Tetragonal La2Pd4As3Sb from first principles

This crystal was derived from Ba2Cu4As3Sb (P-4m2) by replacing Cu by Pd, then replacing Ba by La.

How was it computed?
The geometry is from r2SCAN (our DFT code, 500 eV cutoff) under symmetry constraints. Single-point runs followed with the hybrid HSE06 (our DFT code). Values from PBEsol (our DFT code) and the machine-learned potential PET-OMat-S follow a separate relaxation.

Computing times, on virtual CPUs of a shared AMD EPYC server
Method | k-points | One run
r2SCAN (our DFT code) | 8×8×3 | 74 s on 1 CPU
r2SCAN (VASP) | 8×8×3 | not given
PBEsol (our DFT code) | 8×8×3 | 40 s on 1 CPU
r2SCAN+SOC (our DFT code) | 8×8×3 | 86 s on 2 CPUs
HSE06 (our DFT code) | 8×8×3 | 54 s on 8 CPUs
HSE12s (our DFT code) | 8×8×3 | 67 s on 8 CPUs
PET-OMat-S | n/a | under 1 s on 1 CPU
One run is the wall time to compute the 10-atom cell from scratch, at fixed geometry with those k-points, plus any analysis of its bands, orbitals and charges, which differs between methods.

HSE06 tends to make a metal's bands too wide and its moments too large, so a GGA is often nearer to measurement. The density of states is a broadened average over interpolated bands, and can be 20% or more from the value at the Fermi level itself.

Where are the atoms?
The crystal is tetragonal (P-4m2). Its primitive cell in POSCAR format:
La2Pd4As3Sb
1.0
4.4603 0 0
0 4.4603 0
0 0 10.3192
Pd As Sb La
4 3 1 2
Direct
0 0 0
0.5 0.5 0
0 0.5 0.6339
0.5 0 0.3661
0 0 0.5
0 0.5 0.8725
0.5 0 0.1275
0.5 0.5 0.5
0 0.5 0.2356
0.5 0 0.7644

What does the calculation predict?
Property | r2SCAN | HSE06 | PBEsol | PET-OMat-S
Formation energy (eV/atom) | −0.975 | n/a | −0.928 | −0.904
Volume per atom (Å³) | 20.53 | n/a | 19.91 | 20.78
Bulk modulus (GPa) | n/a | n/a | n/a | 101
Density of states at E_F (states/eV per atom) | 0.42 | 0.35 | 0.44 | n/a
Highest phonon at Γ (cm⁻¹) | n/a | n/a | 238 | 225

It has no band gap in r2SCAN. It has none in HSE06 or HSE12s either.

What is known of its stability?
At 0 K, PBEsol finds no imaginary vibration at the zone centre.